Relaxed structures: HfZr3Se8

Biaxial strain was applied to HfZr3Se8 in the (0001) plane. Positive strain is tensile. The atoms and the rest of the lattice relaxed, so that the only stress is the imposed one.

HfZr3Se8 (P-3m1), relaxed in PBE+D3(BJ) (VASP):
{"group": "P-3m1", "cell": {"a": 7.469, "c": 6.046}, "sites": [["Hf", "1a", 0, 0, 0], ["Se", "2d", "1/3", "2/3", 0.7354], ["Se", "6i", 0.1654, 0.3309, 0.2633], ["Zr", "3e", 0, 0.5, 0]]}

HfZr3Se8 (P-3m1), +0.5% biaxial strain in the (0001) plane, relaxed in PBE+D3(BJ) (VASP):
{"group": "P-3m1", "cell": {"a": 7.506, "c": 6.034}, "sites": [["Hf", "1a", 0, 0, 0], ["Se", "2d", "1/3", "2/3", 0.7363], ["Se", "6i", 0.1654, 0.3309, 0.2624], ["Zr", "3e", 0, 0.5, 0]]}

HfZr3Se8 (P-3m1), +1% biaxial strain in the (0001) plane, relaxed in PBE+D3(BJ) (VASP):
{"group": "P-3m1", "cell": {"a": 7.543, "c": 6.022}, "sites": [["Hf", "1a", 0, 0, 0], ["Se", "2d", "1/3", "2/3", 0.7371], ["Se", "6i", 0.1654, 0.3308, 0.2616], ["Zr", "3e", 0, 0.5, 0]]}

HfZr3Se8 (P-3m1), +1.5% biaxial strain in the (0001) plane, relaxed in PBE+D3(BJ) (VASP):
{"group": "P-3m1", "cell": {"a": 7.581, "c": 6.009}, "sites": [["Hf", "1a", 0, 0, 0], ["Se", "2d", "1/3", "2/3", 0.738], ["Se", "6i", 0.1654, 0.3308, 0.2607], ["Zr", "3e", 0, 0.5, 0]]}

HfZr3Se8 (P-3m1), +1.5% biaxial strain in the (0001) plane, other dimensions held, relaxed in PBE+D3(BJ) (VASP):
{"group": "P-3m1", "cell": {"a": 7.581, "c": 6.046}, "sites": [["Hf", "1a", 0, 0, 0], ["Se", "2d", "1/3", "2/3", 0.7393], ["Se", "6i", 0.1654, 0.3308, 0.2594], ["Zr", "3e", 0, 0.5, 0]]}
